Crystal record: FeCo2PtB4 (Pm)

FeCo2PtB4 was built from FeCo2NiB4 (Pm; itself made from FeB by substitution) by replacing Ni by Pt.

We optimised the atoms and lattice with plane-wave PBEsol in VASP, keeping the symmetry. For comparison we relaxed it with the machine-learned potential PET-OMat-S.

Computing times, on virtual CPUs of a shared server
Method | k-points | One run
PBEsol (VASP) | 10×13×8 | not given
r2SCAN (GPAW) | 10×13×8 | 4.5 min on 8 CPUs
PET-OMat-S | n/a | under 1 s on 1 CPU
One run is the wall time to compute the 8-atom cell from scratch, at fixed geometry with those k-points, plus any analysis of its bands, orbitals and charges, which differs between methods.

The density of states is a broadened average over interpolated bands, and can be 20% or more from the value at the Fermi level itself. The orbitals' densities at the program's own Fermi level add up to more than the PBEsol density of states. Two such values in three are over 10% too low, and some by half. The properties listed below are for a state with no moment on Co or Fe.

The crystal is monoclinic (Pm). Its primitive cell in extended XYZ format, in Å:
8
Lattice="0 3.9653 0.046 -3.1303 0 0 0 0.1473 5.3588" pbc="T T T"
B -1.565 3.559 0.327
B 0 0.632 5.294
B 0 1.514 2.446
B -1.565 2.552 2.756
Fe 0 3.505 1.777
Co -1.565 1.516 1.031
Co -1.565 0.599 3.553
Pt 0 2.575 4.435

Method | Formation energy (eV/atom) | Volume per atom (Å³) | Bulk modulus (GPa) | Density of states at E_F (states/eV per atom)
PBEsol | −0.331 | 8.31 | n/a | 0.24
PET-OMat-S | −0.227 | 8.56 | 283 | n/a

It has no band gap in PBEsol, and the states at the Fermi level are mainly Co d and Fe d.

At 0 K, PET-OMat-S finds no imaginary vibration in a supercell of 64 atoms.